Relaxed structures: BiFeO3

In BiFeO3, every Fe atom was replaced by Al, Sc or Ti. Each began in the structure of BiFeO3, and the atoms and the lattice relaxed within its symmetry.

BiFeO3 (R3m), spin-polarized, unstable to distortion according to a learned potential, relaxed in PBEsol (SIESTA):
{"group": "R3m", "cell": {"a": 5.544, "c": 6.964}, "sites": [["Bi", "3a", 0, 0, 0.4898], ["Fe", "3a", 0, 0, 0.0422], ["O", "9b", 0.1752, 0.3504, 0.9136]]}

BiAlO3 (R3m), unstable to distortion according to a learned potential, relaxed in PBEsol (SIESTA):
{"group": "R3m", "cell": {"a": 5.346, "c": 6.662}, "sites": [["Al", "3a", 0, 0, 0.0528], ["Bi", "3a", 0, 0, 0.5109], ["O", "9b", 0.1711, 0.3422, 0.903]]}

BiScO3 (R3m), unstable to distortion according to a learned potential, relaxed in PBEsol (SIESTA):
{"group": "R3m", "cell": {"a": 5.778, "c": 7.369}, "sites": [["Bi", "3a", 0, 0, 0.4692], ["O", "9b", 0.1775, 0.355, 0.9188], ["Sc", "3a", 0, 0, 0.0473]]}

BiTiO3 (R3m), unstable to distortion according to a learned potential, relaxed in PBEsol (SIESTA):
{"group": "R3m", "cell": {"a": 5.553, "c": 6.794}, "sites": [["Bi", "3a", 0, 0, 0.4541], ["O", "9b", 0.002, 0.501, 0.4422], ["Ti", "3a", 0, 0, 0.9464]]}

BiAlO3 (R3m), held on the lattice of BiFeO3, relaxed in PBEsol (SIESTA):
{"group": "R3m", "cell": {"a": 5.544, "c": 6.964}, "sites": [["Al", "3a", 0, 0, 0.0512], ["Bi", "3a", 0, 0, 0.49], ["O", "9b", 0.1724, 0.3448, 0.9105]]}
